Relaxed structures: Ca4Ni4OF23

A second O atom was put on F sites at different distances from the first, in O-doped CaNiF6. All runs used one cell of 32 atoms, in which the atoms and the lattice relaxed.

Ca4Ni4OF23 (P1), spin-polarized, relaxed in r2SCAN:
32
Lattice="0.0128 5.8245 4.6108 -5.0122 -2.9743 4.6773 4.9928 -2.9496 4.6726" pbc="T T T"
F -1.12 -1.446 3.342
F -0.68 1.62 3.335
F 1.679 -0.217 3.361
Ca -0.006 -2.895 4.712
Ca 4.955 -2.93 4.655
Ca -2.479 1.249 4.692
F 3.095 -3.211 5.936
F -4.255 -1.257 5.944
F 0.708 1.227 5.92
F -1.742 3.055 5.895
F 1.057 4.319 5.905
F -1.878 -3.108 5.991
F 0.909 -1.27 6.029
F -1.379 -0.208 5.961
F 3.509 -0.1 5.976
Ni -2.537 -4.4 7.014
Ni 0.101 -0.035 7.016
Ni 4.966 -0.035 6.986
F -3.189 2.996 7.943
F 1.642 -3.289 7.984
F -3.588 0.013 8.006
O 1.523 0.129 8.035
F -0.716 1.193 8.016
F 4.19 1.174 8.017
F 1.838 3.112 7.975
F -1.105 -4.317 8.059
F -0.525 -1.304 8.096
Ca -2.457 -1.492 9.287
F 1.025 1.247 10.53
F 0.602 -1.723 10.63
F -1.724 0.214 10.606
Ni 2.457 1.324 11.577

Ca4Ni4OF23 (P1), spin-polarized, relaxed in PBEsol:
32
Lattice="-0.0014 5.8883 4.5888 -5.0628 -2.9942 4.6546 5.0369 -2.9822 4.6352" pbc="T T T"
F -1.138 -1.486 3.334
F 1.747 -0.216 3.344
F -0.725 1.645 3.335
Ca 0.011 -2.922 4.671
Ca -2.536 1.291 4.669
F 3.143 -3.26 5.887
F -1.853 -3.151 5.947
F -4.35 -1.281 5.913
F -1.398 -0.141 5.918
F 3.52 -0.09 5.936
F 0.723 1.246 5.886
F -1.796 3.092 5.86
F 1.082 4.394 5.861
F 0.868 -1.271 5.982
Ni 4.986 -0.052 6.942
Ni -2.54 -4.436 6.97
Ni 0.092 -0.013 6.983
F 1.68 -3.311 7.935
F -3.256 3.055 7.907
F 1.842 3.163 7.931
F -1.102 -4.387 8.016
F -3.652 -0.014 7.974
O 1.493 0.121 7.991
F -0.725 1.234 7.971
F 4.229 1.176 7.975
F -0.572 -1.28 8.052
Ca -2.495 -1.495 9.247
Ca 5.001 2.906 9.206
F -1.764 0.222 10.535
F 1.03 1.29 10.452
F 0.592 -1.767 10.556
Ni 2.464 1.345 11.507

Ca4Ni4OF23 (P1), spin-polarized, relaxed in r2SCAN+rVV10:
32
Lattice="0.0313 5.7176 4.5725 -4.9331 -2.9483 4.6544 4.9082 -2.8995 4.6591" pbc="T T T"
Ni 2.406 -1.407 2.332
F -1.097 -1.377 3.33
F 1.567 -0.226 3.349
F -0.613 1.562 3.315
Ca 4.876 -2.86 4.646
Ca -0.029 -2.848 4.708
Ca -2.418 1.191 4.657
F -1.642 2.985 5.845
F 3.009 -3.132 5.906
F -4.107 -1.236 5.904
F -1.337 -0.286 5.914
F 3.457 -0.141 5.943
F 0.692 1.227 5.898
F 1.018 4.18 5.857
F -1.911 -3.045 5.964
F 0.972 -1.26 6
Ni 0.123 -0.056 6.986
Ni 4.905 -0.022 6.954
F 1.548 -3.261 7.945
F -3.089 2.881 7.886
F 1.831 3.006 7.931
F -1.104 -4.214 8.036
F -3.491 0.049 7.965
O 1.526 0.15 8.021
F -0.747 1.139 7.979
F 4.086 1.16 7.976
F -0.471 -1.349 8.052
Ca -2.408 -1.505 9.228
F -1.649 0.181 10.548
F 1.004 1.153 10.455
F 0.577 -1.667 10.575
Ni 2.428 1.277 11.505

Ca4Ni4OF23 (P1), spin-polarized, relaxed in HSE06:
32
Lattice="-0.0203 6.065 4.6237 -5.2153 -3.0505 4.6681 5.2204 -3.0777 4.6572" pbc="T T T"
F -1.207 -1.621 3.334
F 1.942 -0.228 3.343
F -0.84 1.808 3.322
Ca 0.015 -3.007 4.682
Ca -2.586 1.356 4.721
F 3.354 -3.43 5.942
F 0.78 1.165 5.894
F -1.994 3.217 5.917
F 1.164 4.634 5.916
F -1.822 -3.332 5.986
F -4.607 -1.293 5.953
F 0.76 -1.325 6.033
F -1.44 -0.054 5.974
F 3.726 0.029 5.954
Ni -2.603 -4.552 6.993
Ni 5.164 -0.052 6.972
Ni 0.064 -0.018 6.999
F -1.175 -4.626 8.026
F 1.909 -3.367 7.976
F -3.834 -0.098 8.003
O 1.524 0.027 7.991
F 4.506 1.222 7.994
F -0.604 1.285 7.994
F -3.433 3.29 7.951
F 1.813 3.35 7.96
F -0.657 -1.202 8.1
Ca -2.584 -1.513 9.283
Ca 5.171 2.985 9.267
F 0.731 -1.887 10.629
F -1.952 0.24 10.597
F 1.131 1.487 10.551
Ni 2.561 1.421 11.585

Ca2Ni2OF11 (P1), close pair, spin-polarized, relaxed in r2SCAN:
32
Lattice="0.0707 5.837 4.6153 -5.032 -2.9914 4.6311 5.0249 -2.9076 4.6789" pbc="T T T"
F -1.117 -1.496 3.314
F 1.752 -0.206 3.339
F -0.679 1.596 3.332
Ca 0.118 -2.782 4.746
Ca -2.514 1.254 4.652
Ca 2.539 1.491 4.656
F 3.135 -3.214 5.917
F -1.815 -3.096 5.927
F -4.28 -1.296 5.894
F -1.349 -0.152 5.912
F -1.691 3.009 5.897
F 1.186 4.357 5.884
F 0.973 -1.178 6.022
F 3.544 -0.074 5.988
F 0.697 1.341 5.981
Ni -2.48 -4.394 6.935
Ni 0.083 0.042 7.043
Ni 5.001 -0.013 6.995
F -3.147 2.976 7.914
F 1.972 3.139 7.937
F -1.046 -4.321 7.974
F 1.68 -3.273 7.958
F -3.602 -0.029 7.956
O -0.778 1.217 8.031
F 4.235 1.2 8.029
F -0.559 -1.263 8.082
O 1.495 0.2 8.079
Ca 5.061 2.922 9.265
F -1.621 0.232 10.517
F 1.117 1.273 10.51
F 0.618 -1.71 10.604
Ni 2.546 1.34 11.565

Ca2Ni2OF11 (P1), close pair, spin-polarized, relaxed in r2SCAN+rVV10:
32
Lattice="0.1682 5.6695 4.5415 -4.9712 -2.9921 4.5593 4.9918 -2.8137 4.6976" pbc="T T T"
Ni 2.416 -1.382 2.318
F -1.204 -1.424 3.294
F 1.559 -0.219 3.344
F -0.508 1.514 3.273
Ca -2.347 1.083 4.536
Ca 4.906 -2.744 4.708
Ca 0.033 -2.626 4.792
F -4.005 -1.31 5.791
F -1.127 -0.304 5.796
F -1.594 2.853 5.786
F 1.165 4.173 5.811
F -1.913 -3.058 5.878
F 3.038 -3.113 5.897
F 3.694 -0.111 5.933
F 1.21 -1.165 6.004
F 0.823 1.325 5.955
Ni -4.841 -0.152 6.838
Ni 0.245 0.007 7.003
F -3.074 2.791 7.779
F -1.143 -4.218 7.944
F 1.537 -3.218 7.9
F -3.403 -0.053 7.859
F 1.97 2.984 7.879
F -0.398 -1.323 8.003
O -0.685 1.157 7.96
F 4.295 1.204 7.999
O 1.626 0.194 8.059
Ca -2.35 -1.61 9.146
F -1.538 0.119 10.399
F 1.141 1.176 10.383
F 0.769 -1.66 10.519
Ni 2.555 1.259 11.45

Ca2Ni2OF11 (P1), middle pair, spin-polarized, relaxed in r2SCAN (doubtful):
32
Lattice="-0.1091 6.0869 4.911 -4.8166 -2.631 4.4986 5.0914 -2.9194 4.6272" pbc="T T T"
F -0.843 -1.605 3.196
F 1.816 -0.02 3.315
F -1.307 1.775 3.332
Ca -2.692 1.149 5.03
F -1.749 -2.511 5.685
F 0.735 1.33 5.681
F 3.385 -3.272 5.792
F 0.854 -1.19 5.833
F -4.181 -0.572 5.793
F 3.328 0.304 5.919
F -1.741 3.172 6.067
F 0.878 4.866 6.171
F -1.574 0.024 6.637
Ni -2.333 -3.838 6.688
Ni 0.348 0.119 6.921
Ni 4.651 0.193 7.121
Ni -2.416 4.418 7.13
F -0.802 -3.84 7.603
F 2.007 -3.442 7.998
F -0.071 1.394 8.122
F 1.809 3.559 8.125
F -3.964 0.469 8.219
O 3.649 1.471 8.227
F -3.05 3.129 8.157
F 0.215 -1.066 8.277
O 2.494 1.152 8.419
Ca -2.167 -0.742 8.875
Ca 0.369 -5.133 9.096
Ca 0.108 3.094 9.563
F -1.716 1.093 10.423
F 1.181 1.505 10.806
F 0.613 -1.032 10.865

Ca2Ni2OF11 (P1), middle pair, spin-polarized, relaxed in PBEsol:
32
Lattice="-0.0862 6.1001 4.8539 -4.829 -2.6839 4.4821 5.105 -2.9498 4.6273" pbc="T T T"
F -0.864 -1.619 3.208
F 1.858 -0.074 3.347
F -1.29 1.765 3.277
F 0.848 3.114 3.712
Ca -2.679 1.165 4.998
F 0.743 1.279 5.619
F -1.692 -2.587 5.708
F 3.398 -3.321 5.78
F 0.87 -1.234 5.833
F -4.164 -0.59 5.788
F 3.377 0.274 5.861
F -1.745 3.157 6.02
F 0.929 4.888 6.114
F -1.579 0.008 6.582
Ni -2.31 -3.936 6.674
Ni 0.345 0.097 6.886
Ni 4.663 0.186 7.102
Ni -2.417 4.425 7.073
F -0.785 -3.985 7.607
F 2.006 -3.454 7.988
F -0.067 1.401 8.049
F 1.838 3.502 8.032
F -3.071 3.15 8.112
O 3.686 1.371 8.153
F 0.157 -1.066 8.253
O 2.508 1.075 8.317
Ca -2.189 -0.815 8.824
Ca 0.366 -5.204 9.134
Ca 0.158 3.087 9.476
F -1.693 1.016 10.325
F 1.2 1.484 10.728
F 0.631 -1.094 10.834

Ca2Ni2OF11 (P1), middle pair, spin-polarized, relaxed in r2SCAN+rVV10 (doubtful):
32
Lattice="-0.1199 5.9979 4.8811 -4.7541 -2.5952 4.4866 4.9997 -2.8784 4.5881" pbc="T T T"
F -0.798 -1.524 3.199
F 1.718 -0.002 3.278
F -1.28 1.693 3.308
Ca -2.669 1.15 5.007
F -1.797 -2.441 5.632
F 3.299 -3.188 5.744
F 0.7 1.349 5.655
F 0.878 -1.168 5.805
F -4.134 -0.577 5.777
F 3.225 0.254 5.867
F -1.66 3.131 6.033
F 0.813 4.737 6.112
F -1.564 -0.007 6.592
Ni -2.333 -3.773 6.654
Ni 0.348 0.129 6.888
Ni 4.544 0.174 7.067
Ni -2.37 4.355 7.096
F -0.799 -3.702 7.559
F 1.932 -3.406 7.954
F -0.14 1.38 8.086
F -2.962 3.041 8.113
F 1.789 3.496 8.094
F 0.24 -1.063 8.244
F -3.92 0.487 8.191
O 3.539 1.419 8.166
O 2.387 1.08 8.369
Ca -2.132 -0.722 8.829
Ca 0.347 -5.079 9.001
Ca 0.076 3.05 9.536
F -1.682 1.081 10.378
F 1.134 1.438 10.741
F 0.529 -0.997 10.803

Ca2Ni2OF11 (P1), far pair, spin-polarized, relaxed in r2SCAN:
32
Lattice="0.1052 5.7807 4.584 -5.0477 -3.0105 4.6251 5.0631 -2.9017 4.7129" pbc="T T T"
Ni 2.446 -1.451 2.359
F -0.556 1.592 3.239
F -1.242 -1.357 3.389
F 1.642 -0.255 3.395
Ca 4.969 -2.896 4.728
Ca -0.084 -2.836 4.694
Ca -2.259 1.267 4.715
F -4.146 -1.302 5.811
F -1.256 -0.306 5.945
F 3.733 -0.066 5.925
F 0.807 1.139 5.905
F -1.659 3.074 5.858
F 1.128 4.267 5.886
F -1.923 -3.154 5.992
F 3.112 -3.076 6.004
F 1.013 -1.367 6.094
Ni -4.933 -0.11 6.867
Ni 2.422 -4.373 7.001
Ni 0.199 -0.097 7.034
F -3.499 -0.056 7.906
F -3.205 3.015 7.894
F 1.878 3.036 7.945
F -1.183 -4.386 8.045
O 1.57 -3.202 7.997
F -0.629 1.164 7.98
F 4.379 1.189 7.99
F -0.463 -1.334 8.116
O 1.621 0.075 8.051
Ca -2.419 -1.578 9.217
F -1.69 0.122 10.541
F 1.136 1.316 10.477
F 0.811 -1.72 10.582

Ca2Ni2OF11 (P1), far pair, spin-polarized, relaxed in PBEsol:
32
Lattice="0.1077 5.804 4.5685 -5.0906 -3.0175 4.6013 5.1072 -2.907 4.6908" pbc="T T T"
Ni 2.474 -1.446 2.343
F -0.578 1.598 3.236
F -1.257 -1.375 3.376
F 1.687 -0.237 3.385
Ca 5.015 -2.899 4.697
Ca -0.076 -2.845 4.665
Ca -2.299 1.269 4.689
F -4.204 -1.309 5.775
F -1.711 3.075 5.832
F -1.917 -3.16 5.948
F -1.235 -0.27 5.904
F 3.765 -0.048 5.898
F 0.852 1.146 5.899
F 1.15 4.316 5.854
F 3.154 -3.094 5.958
F 1.012 -1.378 6.068
Ni -4.982 -0.112 6.839
Ni 2.436 -4.371 6.973
Ni 0.217 -0.093 7.018
F -3.539 -0.075 7.877
F -0.625 1.18 7.949
F -3.244 3.035 7.865
F 1.886 3.066 7.914
F -1.188 -4.408 8.005
O 1.616 -3.201 7.956
O 1.603 0.057 8.04
F 4.427 1.197 7.971
F -0.481 -1.336 8.079
Ca -2.434 -1.572 9.18
F 1.146 1.349 10.43
F 0.821 -1.727 10.53
F -1.716 0.13 10.482

Ca2Ni2OF11 (P1), far pair, spin-polarized, relaxed in r2SCAN+rVV10:
32
Lattice="0.1386 5.6583 4.5383 -4.9721 -2.9885 4.5931 4.9922 -2.8442 4.7094" pbc="T T T"
F -0.48 1.535 3.199
F -1.213 -1.283 3.36
F 1.536 -0.288 3.396
Ca -0.103 -2.765 4.696
Ca 4.918 -2.823 4.736
Ca -2.185 1.187 4.655
F -3.987 -1.282 5.751
F -1.557 2.987 5.788
F 1.114 4.1 5.836
F -1.207 -0.396 5.901
F 3.708 -0.097 5.884
F 0.789 1.134 5.879
F -1.946 -3.109 5.97
F 3.045 -2.999 5.967
F 1.083 -1.357 6.085
Ni -4.822 -0.121 6.803
Ni 2.526 4.207 6.901
Ni 2.386 -4.305 6.967
Ni 0.223 -0.114 7.012
F -3.398 -0.023 7.848
F -3.082 2.887 7.828
F -0.655 1.122 7.942
F 4.296 1.178 7.948
F 1.891 2.897 7.899
F -1.177 -4.305 8.023
O 1.5 -3.168 7.97
O 1.631 0.099 8.04
F -0.409 -1.368 8.086
Ca -2.381 -1.604 9.139
F 1.132 1.225 10.408
F 0.816 -1.654 10.522
F -1.595 0.054 10.473

Ca2Ni2OF11 (P1), far pair, spin-polarized, relaxed in HSE06:
32
Lattice="0.0397 6.0582 4.6297 -5.2134 -3.0778 4.6498 5.2253 -3.0418 4.6849" pbc="T T T"
Ni 2.574 -1.51 2.334
F -0.751 1.793 3.281
F -1.297 -1.539 3.422
F 1.912 -0.24 3.362
Ca -0.043 -2.996 4.664
Ca -2.418 1.439 4.795
F -4.519 -1.321 5.893
F 3.822 0.057 5.947
F 0.823 1.114 5.887
F -1.869 3.247 5.937
F 1.182 4.622 5.935
F -1.859 -3.363 5.982
F 3.326 -3.303 6.031
F -1.386 -0.102 5.996
F 0.807 -1.383 6.064
Ni 2.542 -4.554 7.003
Ni 0.121 -0.059 7.016
F -1.213 -4.664 8.017
O 1.774 -3.306 7.989
F -3.749 -0.136 7.961
O 1.592 -0.007 7.993
F 4.593 1.243 7.998
F -0.542 1.26 7.993
F -3.441 3.328 7.954
F 1.834 3.33 7.969
F -0.602 -1.226 8.126
Ca -2.541 -1.558 9.269
Ca 5.184 2.998 9.32
F 1.202 1.536 10.522
F 0.836 -1.882 10.62
F -1.932 0.2 10.588
Ni 0.046 -3.1 11.618

CaNiF6 (P1), relaxed in r2SCAN:
32
Lattice="-0.0107 5.8154 4.6639 -5.0297 -2.8966 4.6614 5.0323 -2.9114 4.6559" pbc="T T T"
Ca 0 0 0
Ni 2.516 -1.456 2.328
Ni -2.515 -1.448 2.331
Ni -0.005 2.907 2.332
F -1.073 -1.366 3.359
F 1.724 -0.252 3.361
F -0.651 1.618 3.363
Ca 0.001 -2.904 4.659
Ca -2.52 1.46 4.663
Ca 2.511 1.451 4.66
F -1.868 -3.062 5.959
F 3.163 -3.069 5.957
F -4.243 -1.193 5.96
F 0.788 -1.2 5.957
F -1.445 -0.078 5.961
F 3.586 -0.086 5.959
F 0.642 1.294 5.961
F -1.734 3.164 5.961
F 1.064 4.278 5.963
Ni -0.004 0.003 6.991
F -1.073 -4.27 8.019
F 1.726 -3.156 8.02
F -0.65 -1.287 8.021
F -3.593 0.093 8.022
F 1.437 0.085 8.02
F -0.796 1.207 8.023
F 4.236 1.2 8.021
F -3.171 3.078 8.025
F 1.859 3.07 8.022
F 0.644 -1.611 10.619
F -1.733 0.26 10.62
F 1.066 1.374 10.622

CaNiF6 (P1), relaxed in PBEsol:
32
Lattice="-0.0154 5.8887 4.6376 -5.0889 -2.9299 4.636 5.0929 -2.9509 4.6282" pbc="T T T"
Ni -0.009 2.942 2.319
F -1.096 -1.421 3.348
F 1.783 -0.246 3.35
F -0.688 1.663 3.351
Ca 0.003 -2.94 4.633
Ca -2.554 1.478 4.637
F -1.862 -3.124 5.919
F 3.226 -3.137 5.915
F -4.334 -1.214 5.918
F 0.76 -1.221 5.914
F 3.635 -0.053 5.918
F -1.453 -0.04 5.921
F 0.676 1.285 5.92
F -1.798 3.196 5.918
F 1.082 4.369 5.921
Ni -2.542 -4.404 6.95
Ni -0.004 0.005 6.951
Ni -2.561 4.422 6.956
F -1.093 -4.359 7.98
F 1.783 -3.19 7.983
F -0.684 -1.275 7.982
F -3.647 0.058 7.984
F 1.445 0.05 7.981
F -0.768 1.233 7.987
F 4.32 1.219 7.983
F -3.241 3.143 7.987
F 1.852 3.135 7.983
Ca -2.548 -1.461 9.269
Ca 5.075 2.937 9.266
F 0.675 -1.659 10.551
F -1.793 0.258 10.551
F 1.082 1.427 10.555

CaNiF6 (P1), relaxed in r2SCAN+rVV10:
32
Lattice="-0.0063 5.7143 4.6449 -4.948 -2.8511 4.6438 4.948 -2.8592 4.6394" pbc="T T T"
Ni -2.473 -1.425 2.322
Ni 2.474 -1.43 2.32
F 1.641 -0.255 3.35
F -1.039 -1.292 3.351
F -0.604 1.551 3.354
Ca -4.947 -2.851 4.644
Ca -2.476 1.431 4.645
Ca 2.47 1.428 4.642
F -1.873 -2.974 5.933
F 3.075 -2.977 5.929
F -4.12 -1.168 5.935
F 0.829 -1.175 5.934
F -1.437 -0.133 5.933
F 3.51 -0.134 5.932
F 0.598 1.308 5.933
F -1.648 3.114 5.936
F 1.035 4.15 5.934
Ni -0.003 0.001 6.964
Ni 4.945 -0.001 6.962
F -1.041 -4.148 7.995
F 1.644 -3.109 7.991
F -0.605 -1.307 7.995
F -3.517 0.14 7.995
F 1.43 0.134 7.996
F -0.836 1.176 7.994
F 4.113 1.175 7.992
F -3.08 2.982 7.998
F 1.866 2.976 7.995
Ca -0.007 2.859 9.286
F 0.597 -1.544 10.574
F -1.648 0.258 10.579
F 1.034 1.297 10.577

CaNiF6 (P1), relaxed in HSE06:
32
Lattice="0.0012 6.0572 4.6458 -5.2472 -3.0292 4.645 5.2463 -3.0282 4.6459" pbc="T T T"
Ca 0.001 0 0.001
Ni -2.623 -1.515 2.323
Ni 2.624 -1.515 2.323
Ni 0.001 3.03 2.323
F -1.187 -1.577 3.344
F 1.96 -0.239 3.343
F -0.772 1.817 3.343
Ca 0 -3.029 4.645
Ca -2.623 1.514 4.645
Ca 2.623 1.514 4.646
F -1.851 -3.331 5.947
F 3.396 -3.331 5.948
F -4.582 -1.275 5.947
F 0.663 -1.276 5.948
F -1.438 0.062 5.948
F 3.811 0.064 5.947
F 0.772 1.212 5.948
F -1.958 3.266 5.949
F 1.188 4.605 5.948
Ni -0.001 0 6.968
F -1.187 -4.606 7.989
F 1.959 -3.267 7.989
F -0.774 -1.213 7.989
F -3.81 -0.062 7.989
F 1.436 -0.063 7.989
F -0.665 1.275 7.989
F 4.583 1.277 7.989
F -3.395 3.33 7.99
F 1.852 3.33 7.989
F 0.773 -1.815 10.593
F -1.958 0.237 10.593
F 1.188 1.577 10.593
